Relaxed structures: CaLa2Cu4Si4

One point defect at a time was put into CaLa2Cu4Si4: Si vacancy (3-fold site); Cu-on-Si antisite (3-fold site); Cu vacancy (4-fold site). The perfect cell has 33 atoms. Its lattice was held, and the atoms relaxed.

A neutral Si vacancy (3-fold site) in CaLa2Cu4Si4 (Immm), 33-atom cell, relaxed in r2SCAN:
32
Lattice="4.1328 4.243 0 8.2655 -4.243 0 -2.0664 -2.1215 -11.9399" pbc="T T T"
Ca 6.199 -6.322 -11.923
Ca 2.067 -2.164 -11.923
Ca 6.199 -2.122 -11.902
Si 4.133 -4.243 -10.741
Si 0.022 -0.031 -10.721
Si 4.111 0.031 -10.721
Cu 6.191 -4.245 -9.646
Cu 2.066 0 -9.614
Cu 6.208 0.002 -9.646
La 4.124 -2.114 -8.353
La 8.274 -2.129 -8.353
La 0 -2.122 -8.321
Si 6.188 -4.241 -7.244
Si 2.066 0 -7.213
Si 6.21 -0.002 -7.244
Cu 8.249 -4.25 -5.959
Cu 2.061 -2.145 -5.961
Cu 6.199 -2.122 -6.009
Cu 10.338 -2.098 -5.961
Cu 4.149 0.007 -5.959
Cu 8.266 0 -5.971
Si 4.149 -2.127 -4.734
Si 8.25 -2.116 -4.734
Si 4.133 2.121 -4.69
La 2.066 0 -3.616
La 6.173 -0.026 -3.614
La 10.358 0.026 -3.614
Cu 3.961 -2.191 -2.395
Cu 8.437 -2.052 -2.395
Cu 4.133 2.122 -2.282
Si 6.165 2.086 -1.135
Si 2.1 2.157 -1.135

A neutral Si vacancy (3-fold site) in CaLa2Cu4Si4 (Immm), 33-atom cell, relaxed in PBEsol:
32
Lattice="4.1067 4.1734 0 8.2133 -4.1734 0 -2.0533 -2.0867 -11.864" pbc="T T T"
Ca 6.15 -6.226 -11.856
Ca 2.064 -2.121 -11.856
Ca 6.16 -2.087 -11.829
Si 4.107 -4.173 -10.68
Si 0.019 -0.046 -10.653
Si 4.088 0.046 -10.653
Cu 6.151 -4.181 -9.585
Cu 6.169 0.008 -9.585
Cu 2.053 0 -9.55
La 0 -2.087 -8.269
La 4.102 -2.075 -8.311
La 8.218 -2.099 -8.311
Si 6.146 -4.172 -7.204
Si 2.053 0 -7.167
Si 6.174 -0.001 -7.204
Cu 6.16 -2.087 -5.971
Cu 8.194 -4.176 -5.919
Cu 2.053 -2.108 -5.926
Cu 10.267 -2.065 -5.926
Cu 4.126 0.002 -5.919
Cu 8.213 0 -5.928
Si 4.124 -2.093 -4.698
Si 8.196 -2.08 -4.698
Si 4.107 2.087 -4.665
La 2.053 0 -3.586
La 6.138 -0.018 -3.577
La 10.288 0.018 -3.577
Cu 3.984 -2.148 -2.36
Cu 8.336 -2.026 -2.36
Cu 4.107 2.087 -2.278
Si 2.079 2.099 -1.137
Si 6.134 2.074 -1.137

A neutral Cu-on-Si antisite (3-fold site) in CaLa2Cu4Si4 (Immm), 33-atom cell, relaxed in r2SCAN:
33
Lattice="4.1328 4.243 0 8.2655 -4.243 0 -2.0664 -2.1215 -11.9399" pbc="T T T"
Ca 6.206 -6.347 -11.93
Ca 2.059 -2.139 -11.93
Ca 6.199 -2.122 -11.911
Si 4.133 -4.243 -10.731
Si 0.012 -0.031 -10.741
Si 4.121 0.031 -10.741
Cu 6.201 -4.243 -9.635
Cu 2.066 0 -9.632
Cu 6.197 0 -9.635
La 4.125 -2.111 -8.356
La 8.273 -2.132 -8.356
La 0 -2.122 -8.334
Si 6.191 -4.242 -7.236
Si 2.066 0 -7.225
Si 6.208 -0.001 -7.236
Cu 2.057 -2.134 -5.976
Cu 6.199 -2.122 -6.006
Cu 10.341 -2.109 -5.976
Cu -0.006 -0.006 -5.962
Cu 4.139 0.006 -5.962
Cu 8.266 0 -5.964
Si 4.138 -2.124 -4.737
Si 8.26 -2.119 -4.737
Si 4.133 2.121 -4.703
La 2.066 0 -3.611
La 6.183 -0.02 -3.612
La 10.348 0.02 -3.612
Cu 4.076 -2.164 -2.35
Cu 8.322 -2.079 -2.35
Cu 4.133 2.122 -2.294
Si 10.338 -2.095 -1.164
Si 6.193 2.095 -1.164
Cu 6.199 -2.122 -1.11

A neutral Cu-on-Si antisite (3-fold site) in CaLa2Cu4Si4 (Immm), 33-atom cell, relaxed in PBEsol:
33
Lattice="4.1067 4.1734 0 8.2133 -4.1734 0 -2.0533 -2.0867 -11.864" pbc="T T T"
Ca 6.158 -6.24 -11.859
Ca 2.055 -2.107 -11.859
Ca 6.16 -2.087 -11.842
Si 4.107 -4.173 -10.656
Si 0.012 -0.042 -10.672
Si 4.095 0.042 -10.672
Cu 6.163 -4.176 -9.571
Cu 2.053 0 -9.566
Cu 6.157 0.002 -9.571
La 0 -2.087 -8.283
La 4.101 -2.073 -8.308
La 8.219 -2.1 -8.308
Si 6.15 -4.173 -7.193
Si 2.053 0 -7.181
Si 6.17 0 -7.193
Cu 6.16 -2.087 -5.967
Cu 8.205 -4.179 -5.922
Cu 2.046 -2.098 -5.94
Cu 10.274 -2.075 -5.94
Cu 4.115 0.006 -5.922
Cu 8.213 0 -5.925
Si 4.112 -2.089 -4.704
Si 8.208 -2.084 -4.704
Si 4.107 2.087 -4.672
La 2.053 0 -3.584
La 6.147 -0.017 -3.578
La 10.28 0.017 -3.578
Cu 4.055 -2.125 -2.336
Cu 8.265 -2.049 -2.336
Cu 4.107 2.087 -2.287
Si 10.276 -2.075 -1.16
Si 6.15 2.075 -1.16
Cu 6.16 -2.087 -1.105

A neutral Cu vacancy (4-fold site) in CaLa2Cu4Si4 (Immm), 33-atom cell, relaxed in r2SCAN:
32
Lattice="4.1328 4.243 0 8.2655 -4.243 0 -2.0664 -2.1215 -11.9399" pbc="T T T"
Ca 6.205 -6.353 -11.936
Ca 2.06 -2.133 -11.936
Si 8.263 -4.207 -10.755
Si 4.135 -0.036 -10.755
Si 4.133 -4.243 -10.744
Cu 6.196 -4.255 -9.613
Cu 2.066 0 -9.644
Cu 6.202 0.012 -9.613
La 0 -2.122 -8.37
La 4.196 -2.13 -8.25
La 8.203 -2.113 -8.25
Si 2.066 0 -7.256
Si 6.216 -4.351 -7.201
Si 6.183 0.108 -7.201
Cu 2.01 -2.045 -5.98
Cu 0.022 -0.017 -5.96
Cu 4.111 0.017 -5.96
Cu 8.266 0 -5.959
Cu 2.123 2.045 -5.98
Si 4.05 -2.109 -4.748
Si 8.348 -2.134 -4.748
Si 4.133 2.121 -4.688
La 6.203 -0.05 -3.682
La 10.328 0.05 -3.682
La 2.066 0 -3.573
Cu 4.133 -2.133 -2.328
Cu 8.265 -2.11 -2.328
Cu 4.133 2.121 -2.298
Si 6.199 -2.122 -1.18
Si 10.331 -2.087 -1.19
Si 6.2 2.087 -1.19
Ca 8.266 0 0.001

A neutral Cu vacancy (4-fold site) in CaLa2Cu4Si4 (Immm), 33-atom cell, relaxed in PBEsol:
32
Lattice="4.1067 4.1734 0 8.2133 -4.1734 0 -2.0533 -2.0867 -11.864" pbc="T T T"
Ca 6.17 -6.246 -11.861
Ca 2.043 -2.101 -11.861
Si 4.107 -4.173 -10.67
Si 8.21 -4.133 -10.683
Si 4.11 -0.041 -10.683
Cu 2.053 0 -9.583
Cu 6.159 -4.179 -9.541
Cu 6.161 0.006 -9.541
La 0 -2.087 -8.316
La 4.156 -2.099 -8.208
La 8.164 -2.075 -8.208
Si 2.053 0 -7.215
Si 6.179 -4.243 -7.14
Si 6.141 0.07 -7.14
Cu 2.002 -2.022 -5.944
Cu 0.028 -0.022 -5.919
Cu 4.079 0.022 -5.919
Cu 8.213 0 -5.919
Cu 2.105 2.022 -5.944
Si 4.053 -2.073 -4.729
Si 8.267 -2.101 -4.729
Si 4.107 2.087 -4.652
La 6.166 -0.043 -3.652
La 10.261 0.043 -3.652
La 2.053 0 -3.55
Cu 4.109 -2.097 -2.324
Cu 8.21 -2.077 -2.324
Cu 4.107 2.087 -2.284
Si 6.16 -2.087 -1.177
Si 10.263 -2.047 -1.188
Si 6.164 2.047 -1.188
Ca 8.213 0 0
